Crystal record: LaDyFe2O6 (Pmc21)

The starting structure is that of LaSmCr2O6 (Pmc21), with Sm replaced by Dy, and Cr replaced by Fe.

Method
VASP relaxed the atoms and the lattice in PBE+U, with PBE PAW potentials (O, Fe_pv, La, Dy_3), a 520 eV cutoff, Gaussian smearing of 0.05 eV, U = 5.3 eV on Fe d and 3×4×4 k-points along the computed cell's own vectors. r2SCAN was run once at that geometry, with no U, from the same starting spins. The spins are collinear and spin–orbit coupling is left out, so no moment has an orbital part. An atom's moment is the part within a sphere round it, so the atoms' moments needn't add up to the cell's. In a test, such moments on V to Ni lay typically 0.2 to 0.4 μB from measured ordered moments. In a test, a search of spin orders like the one below ended with antiparallel spins for three in four known antiferromagnets, and with parallel ones for seven in eight ferromagnets.

Computing times, on virtual CPUs of a shared Intel Xeon server
Method | k-points | Work | Runs | Total CPU time
PBE+U (VASP) | 3×4×4 | 1 cell of 20 atoms, relaxed | 7 | 2 h
r2SCAN (VASP) | 3×4×4 | 1 cell of 20 atoms, fixed geometry | 1 | 40 min
A total includes any relaxation, mostly from another method's geometry, and further runs for band edges, spin states, other properties or references, whose cells and meshes can differ.

The 4f electrons of Dy are frozen in the core, as in Dy³⁺, so no computed moment includes theirs. By Hund's rules the free ion has 10 μB, from spin and orbit together, and a crystal's field can lower that. The PBE+U formation energy is against the pure elements, each relaxed by the same method but with no U on Fe. It includes the fitted corrections of Wang et al. (2021) that the Materials Project uses: −0.687 eV for each O and −2.256 eV for each Fe. In a test on known compounds, such values lay typically 0.05 eV per atom from measured enthalpies, and over 0.18 in one case of ten. It doesn't show whether the crystal is stable against other compounds.

Structure
The crystal is orthorhombic (Pmc21). Its 20-atom cell in fractional coordinates:
a, b, c = 7.828, 5.44, 5.649 Å; α, β, γ = 90°, 90°, 90°
O 0.8117 0.5476 0.7983
O 0.1883 0.4524 0.2983
O 0.2904 0.9481 0.2002
O 0.7096 0.0519 0.7002
O 0.7096 0.9481 0.2002
O 0.2904 0.0519 0.7002
O 0.1883 0.5476 0.7983
O 0.8117 0.4524 0.2983
O 0 0.1362 0.9587
O 0 0.8638 0.4587
O 0.5 0.3304 0.0216
O 0.5 0.6696 0.5216
Fe 0.7579 0.7539 0.5024
Fe 0.2421 0.2461 0.0024
Fe 0.2421 0.7539 0.5024
Fe 0.7579 0.2461 0.0024
La 0.5 0.2385 0.4524
La 0.5 0.7615 0.9524
Dy 0 0.2669 0.5655
Dy 0 0.7331 0.0655

Spin moments in μB, without the 4f electrons of Dy, in the same order of atoms:
PBE+U: 0.00 0.00 0.01 0.01 −0.01 −0.01 0.00 0.00 0.00 0.00 0.00 0.00 4.21 4.21 −4.21 −4.21 0.00 0.00 0.00 0.00
r2SCAN: 0.00 0.00 0.02 0.02 −0.02 −0.02 0.00 0.00 0.00 0.00 0.00 0.00 4.00 4.00 −4.00 −4.00 0.00 0.00 0.00 0.00

Results
Net spin moment of the 20-atom cell, without the 4f electrons of Dy: PBE+U gives 0.00 μB, r2SCAN gives 0.00 μB
Formation energy: PBE+U gives −2.875 eV/atom
Volume: PBE+U gives 12.03 Å³ per atom

In PBE+U the state given has antiparallel spins that cancel, and a gap at the computed k-points. Its spins started with sizes of 5 μB on Fe. The crystal was first relaxed from a start with parallel spins, and two other patterns of signs were then tried at that geometry. The lower lay 178 meV per atom of Fe below the first state, so it was relaxed in its turn and is the one given. The first had parallel spins, with a net moment of 20.00 μB for this cell. An order that wasn't tried may lie lower. The relaxation kept the symmetry of the atoms and their starting spins. Any distortions of under 0.02 Å were then averaged out.